Orthorhombic CaLaGaGe from first principles

CaLaGaGe was built from CaLaGaSi (Amm2) by replacing Si by Ge.

Method
r2SCAN: meta-GGA DFT, gave the structure
HSE06: hybrid DFT, relaxed for itself
PBEsol: plane-wave DFT, relaxed for itself
PET-OMat-S: machine-learned potential, relaxed for itself

Computing times, on virtual CPUs of a shared AMD EPYC server
Method | k-points | One run
r2SCAN | 9×9×9 | 66 s on 1 CPU
PBEsol | 9×9×9 | 43 s on 1 CPU
r2SCAN+SOC | 9×9×9 | 5.8 min on 6 CPUs
HSE06 | 7×7×7 | 60 s on 4 CPUs
PET-OMat-S | n/a | under 1 s on 1 CPU
One run is the wall time to compute the 4-atom cell from scratch, at fixed geometry with those k-points, plus any analysis of its bands, orbitals and charges, which differs between methods.

The Fermi velocity is from interpolated bands, which at times puts it 10 to 20% too low. HSE06 tends to make a metal's bands too wide and its moments too large, so a GGA is often nearer to measurement. The density of states is a broadened average over interpolated bands, and can be 20% or more from the value at the Fermi level itself.

Structure
Orthorhombic, Amm2 (No. 38), with a = 4.146 Å, b = 4.572 Å, c = 11.180 Å
Ge 2a (0, 0, 0.2901)
Ca 2a (0, 0, 0.9978)
Ga 2b (1/2, 0, 0.4353)
La 2b (1/2, 0, 0.7229)

Properties
Property | r2SCAN | HSE06 | PBEsol | PET-OMat-S
Formation energy (eV/atom) | −0.786 | −0.759 | −0.707 | −0.689
Volume per atom (Å³) | 26.49 | 26.65 | 25.58 | 26.79
Bulk modulus (GPa) | 55 | 54 | 56 | 50
Density of states at E_F (states/eV per atom) | 0.40 | 0.33 | 0.50 | n/a
Shear modulus (GPa) | 36 | 37 | 34 | 29
Debye temperature from elasticity (K) | 296 | 302 | 288 | 266
Highest phonon at Γ (cm⁻¹) | n/a | 200 | 201 | 189
Mean Fermi velocity (10⁵ m/s) | 3.4 | 4.2 | 3.1 | n/a

It has no band gap in r2SCAN. It has none in HSE06 either.

Stability
At 0 K, PBEsol finds no imaginary vibration at the zone centre.